Relaxed structures: Ti2AgAl3

In Ti2AgAl3, a fraction x of the Ag atoms was replaced by Cu. Every composition used one cell of 12 atoms with 2 of these sites, and the atoms and the lattice relaxed.

Ti2AgAl3 (P2/m), relaxed in r2SCAN (our DFT code):
{"group": "P2/m", "cell": {"a": 3.954, "b": 3.921, "c": 6.514, "beta": 107.65}, "sites": [["Ag", "1d", 0.5, 0, 0], ["Al", "1b", 0, 0.5, 0], ["Al", "2n", 0.3297, 0.5, 0.6594], ["Ti", "2m", 0.1659, 0, 0.3317]]}

Ti2AgAl3 (P2/m), relaxed in PBEsol (our DFT code):
{"group": "P2/m", "cell": {"a": 3.936, "b": 3.885, "c": 6.499, "beta": 107.61}, "sites": [["Ag", "1d", 0.5, 0, 0], ["Al", "1b", 0, 0.5, 0], ["Al", "2n", 0.3302, 0.5, 0.6605], ["Ti", "2m", 0.1661, 0, 0.332]]}

Ti2AgAl3 (P2/m), relaxed in SOGGA (VASP):
{"group": "P2/m", "cell": {"a": 3.932, "b": 3.876, "c": 6.485, "beta": 107.63}, "sites": [["Ag", "1d", 0.5, 0, 0], ["Al", "1b", 0, 0.5, 0], ["Al", "2n", 0.3306, 0.5, 0.6612], ["Ti", "2m", 0.1659, 0, 0.3317]]}

Ti2AgAl3 (P2/m), relaxed in HSE06 (our DFT code):
{"group": "P2/m", "cell": {"a": 3.945, "b": 3.942, "c": 6.504, "beta": 107.64}, "sites": [["Ag", "1d", 0.5, 0, 0], ["Al", "1b", 0, 0.5, 0], ["Al", "2n", 0.3285, 0.5, 0.6573], ["Ti", "2m", 0.1675, 0, 0.3348]]}

Ti4CuAgAl6 (C2/m), relaxed in PBEsol (our DFT code):
{"group": "C2/m", "cell": {"a": 7.798, "b": 7.721, "c": 6.415, "beta": 107.69}, "sites": [["Ag", "2b", 0, 0.5, 0], ["Al", "4e", 0.25, 0.25, 0], ["Al", "8j", 0.0839, 0.2499, 0.3357], ["Cu", "2a", 0, 0, 0], ["Ti", "4i", 0.1635, 0, 0.6726], ["Ti", "4i", 0.173, 0.5, 0.6722]]}

Ti4CuAgAl6 (C2/m), relaxed in SOGGA (VASP):
{"group": "C2/m", "cell": {"a": 7.79, "b": 7.708, "c": 6.403, "beta": 107.71}, "sites": [["Ag", "2b", 0, 0.5, 0], ["Al", "4e", 0.25, 0.25, 0], ["Al", "8j", 0.0838, 0.2499, 0.3353], ["Cu", "2a", 0, 0, 0], ["Ti", "4i", 0.1637, 0, 0.6728], ["Ti", "4i", 0.1728, 0.5, 0.6723]]}

Ti4CuAgAl6 (C2/m), relaxed in HSE06 (our DFT code):
{"group": "C2/m", "cell": {"a": 7.82, "b": 7.819, "c": 6.43, "beta": 107.71}, "sites": [["Ag", "2b", 0, 0.5, 0], ["Al", "4e", 0.25, 0.25, 0], ["Al", "8j", 0.0847, 0.2496, 0.3389], ["Cu", "2a", 0, 0, 0], ["Ti", "4i", 0.1635, 0, 0.6698], ["Ti", "4i", 0.1715, 0.5, 0.6694]]}

Ti2CuAl3 (P2/m), relaxed in r2SCAN (our DFT code):
{"group": "P2/m", "cell": {"a": 3.865, "b": 3.864, "c": 6.344, "beta": 107.72}, "sites": [["Al", "1b", 0, 0.5, 0], ["Al", "2n", 0.3341, 0.5, 0.6681], ["Cu", "1d", 0.5, 0, 0], ["Ti", "2m", 0.1615, 0, 0.3229]]}

Ti2CuAl3 (P2/m), relaxed in PBEsol (our DFT code):
{"group": "P2/m", "cell": {"a": 3.856, "b": 3.827, "c": 6.335, "beta": 107.71}, "sites": [["Al", "1b", 0, 0.5, 0], ["Al", "2n", 0.3344, 0.5, 0.6688], ["Cu", "1d", 0.5, 0, 0], ["Ti", "2m", 0.1617, 0, 0.3234]]}

Ti2CuAl3 (P2/m), relaxed in SOGGA (VASP):
{"group": "P2/m", "cell": {"a": 3.854, "b": 3.822, "c": 6.325, "beta": 107.72}, "sites": [["Al", "1b", 0, 0.5, 0], ["Al", "2n", 0.3345, 0.5, 0.669], ["Cu", "1d", 0.5, 0, 0], ["Ti", "2m", 0.1618, 0, 0.3234]]}
